Relaxed structures: Fe2Co3Ni2

Films of Fe2Co3Ni2 with (11-20) faces were cut to different thicknesses. Each has the bulk's composition, and bare surfaces. The in-plane lattice was held at the bulk's, and all atoms relaxed.

Fe2Co3Ni2 (R3m), spin-polarized, relaxed in PBEsol:
{"group": "R3m", "cell": {"a": 2.461, "c": 42.466}, "sites": [["Co", "3a", 0, 0, 0.2862], ["Co", "3a", 0, 0, 0.4287], ["Co", "3a", 0, 0, 0.9992], ["Fe", "3a", 0, 0, 0.7141], ["Fe", "3a", 0, 0, 0.8573], ["Ni", "3a", 0, 0, 0.1428], ["Ni", "3a", 0, 0, 0.5718]]}

The (11-20) surface of Fe2Co3Ni2 (R3m), 3.7 Å film, spin-polarized, relaxed in r2SCAN:
21
Lattice="14.4369 0.0052 0 -0.4304 4.2882 0 0 0 15.4608" pbc="T T F"
Fe 12.042 3.315 6.472
Co 10.264 0.447 6.611
Co 1.945 0.854 6.635
Ni 8.115 1.629 6.606
Co 14.225 1.94 6.613
Fe 5.904 2.82 6.554
Ni 3.718 4.022 6.598
Fe 6.129 0.676 7.73
Fe 12.24 1.176 7.73
Ni 3.947 1.884 7.73
Co 10.079 2.657 7.73
Co 1.807 2.983 7.73
Ni 7.862 3.749 7.73
Co 14.019 4.053 7.73
Co 1.945 0.854 8.826
Co 14.225 1.94 8.848
Co 10.264 0.447 8.85
Ni 8.115 1.629 8.855
Fe 5.904 2.82 8.907
Ni 3.718 4.022 8.863
Fe 12.042 3.315 8.989

The (11-20) surface of Fe2Co3Ni2 (R3m), 3.7 Å film, spin-polarized, relaxed in PBEsol:
21
Lattice="14.2258 0 0 -0.4256 4.2408 0 0 0 15.4608" pbc="T T F"
Fe 5.815 2.73 6.549
Fe 11.863 3.323 6.539
Co 10.129 0.319 6.625
Co 1.927 0.914 6.618
Ni 7.976 1.509 6.585
Co -0.174 2.088 6.617
Ni 3.656 3.957 6.582
Fe 6.025 0.609 7.73
Fe 12.075 1.218 7.73
Ni 3.879 1.843 7.73
Co 9.885 2.459 7.73
Co 1.749 3.01 7.73
Ni 7.746 3.62 7.73
Co -0.392 4.212 7.73
Co 10.129 0.319 8.836
Co 1.927 0.914 8.842
Co -0.174 2.088 8.844
Ni 7.976 1.509 8.876
Fe 5.815 2.73 8.912
Fe 11.863 3.323 8.922
Ni 3.656 3.957 8.878

The (11-20) surface of Fe2Co3Ni2 (R3m), 4.9 Å film, spin-polarized, relaxed in r2SCAN:
28
Lattice="14.4369 0.0052 0 -0.4304 4.2882 0 0 0 16.6911" pbc="T T F"
Fe 5.919 2.863 6.432
Fe 11.992 3.149 6.375
Co 10.261 0.454 6.585
Ni 8.108 1.658 6.645
Co 1.973 0.883 6.686
Co 14.175 1.948 6.679
Ni 3.714 4.062 6.652
Ni 3.988 1.934 7.617
Ni 7.843 3.781 7.621
Co -0.372 4.069 7.629
Fe 6.128 0.724 7.668
Fe 12.257 0.988 7.665
Co 10.056 2.67 7.666
Co 1.788 3.016 7.699
Co 10.272 0.526 9.025
Co 2.003 0.871 8.992
Fe 5.913 2.868 9.023
Fe 12.042 3.132 9.026
Ni 8.058 1.637 9.07
Co -0.157 1.925 9.062
Ni 3.772 4.078 9.074
Ni 3.929 1.918 10.039
Co 1.757 3.027 10.005
Ni 7.893 3.802 10.047
Co 13.96 4.092 10.012
Co 10.046 2.598 10.107
Fe 6.135 0.719 10.259
Fe 12.207 1.005 10.316

The (11-20) surface of Fe2Co3Ni2 (R3m), 4.9 Å film, spin-polarized, relaxed in PBEsol:
28
Lattice="14.2258 0 0 -0.4256 4.2408 0 0 0 16.6911" pbc="T T F"
Fe 5.815 2.739 6.513
Fe 11.864 3.327 6.475
Ni 7.977 1.528 6.624
Ni 3.657 3.948 6.631
Co 10.133 0.344 6.661
Co 1.94 0.9 6.653
Co -0.185 2.05 6.654
Fe 6.034 0.62 7.696
Fe 12.078 1.212 7.676
Ni 3.895 1.834 7.654
Co 9.921 2.48 7.67
Co 1.704 3.011 7.695
Ni 7.748 3.637 7.657
Co -0.419 4.177 7.662
Co 10.133 0.359 9.021
Co 1.917 0.89 8.996
Ni 7.961 1.516 9.034
Co -0.206 2.057 9.029
Fe 5.821 2.741 8.995
Fe 11.865 3.332 9.015
Ni 3.682 3.955 9.037
Co 9.92 2.464 10.03
Co 1.727 3.02 10.038
Co -0.398 4.17 10.037
Ni 3.87 1.828 10.06
Ni 7.764 3.649 10.067
Fe 6.028 0.618 10.178
Fe 12.076 1.206 10.216

The (11-20) surface of Fe2Co3Ni2 (R3m), 6.2 Å film, spin-polarized, relaxed in r2SCAN:
35
Lattice="14.4369 0.0052 0 -0.4304 4.2882 0 0 0 17.9215" pbc="T T F"
Fe 12.129 3.535 6.332
Fe 5.9 2.731 6.432
Ni 8.119 1.501 6.621
Co 14.226 2.017 6.564
Ni 3.709 3.994 6.609
Co 10.337 0.301 6.669
Co 1.965 0.859 6.673
Fe 6.119 0.599 7.629
Fe 12.223 1.443 7.621
Co 14.011 4.164 7.647
Ni 3.949 1.872 7.672
Co 10.05 2.502 7.706
Co 1.779 3.012 7.727
Ni 7.852 3.618 7.671
Co 10.194 0.35 8.961
Co 1.913 0.886 8.961
Ni 8.063 1.481 8.961
Co -0.19 2.054 8.961
Fe 5.897 2.753 8.961
Fe 12.002 3.603 8.961
Ni 3.721 4.008 8.961
Ni 3.949 1.872 10.249
Co 10.05 2.502 10.216
Co 1.779 3.012 10.195
Fe 6.119 0.599 10.292
Fe 12.223 1.443 10.3
Ni 7.852 3.618 10.25
Co 14.011 4.164 10.274
Co 1.965 0.859 11.248
Co 10.337 0.301 11.252
Ni 8.119 1.501 11.3
Ni 3.709 3.994 11.312
Co 14.226 2.017 11.358
Fe 5.9 2.731 11.49
Fe 12.129 3.535 11.589

The (11-20) surface of Fe2Co3Ni2 (R3m), 6.2 Å film, spin-polarized, relaxed in PBEsol:
35
Lattice="14.2258 0 0 -0.4256 4.2408 0 0 0 17.9215" pbc="T T F"
Fe 5.809 2.728 6.5
Fe 11.864 3.325 6.459
Co 10.143 0.305 6.647
Co 1.934 0.92 6.636
Ni 7.982 1.503 6.605
Co -0.177 2.101 6.619
Ni 3.647 3.957 6.603
Fe 6.028 0.606 7.663
Fe 12.089 1.219 7.657
Ni 3.885 1.85 7.692
Co 9.912 2.443 7.687
Co 1.713 3.023 7.704
Ni 7.747 3.609 7.69
Co -0.408 4.215 7.69
Co 10.133 0.307 8.961
Co 1.9 0.914 8.961
Ni 7.978 1.498 8.961
Co -0.189 2.109 8.961
Fe 5.824 2.73 8.961
Fe 11.863 3.327 8.961
Ni 3.666 3.962 8.961
Ni 3.885 1.85 10.23
Co 9.912 2.443 10.234
Co 1.713 3.023 10.218
Ni 7.747 3.609 10.232
Co -0.408 4.215 10.231
Fe 6.028 0.606 10.258
Fe 12.089 1.219 10.265
Co 10.143 0.305 11.275
Co 1.934 0.92 11.285
Ni 7.982 1.503 11.317
Co -0.177 2.101 11.302
Ni 3.647 3.957 11.318
Fe 5.809 2.728 11.421
Fe 11.864 3.325 11.463
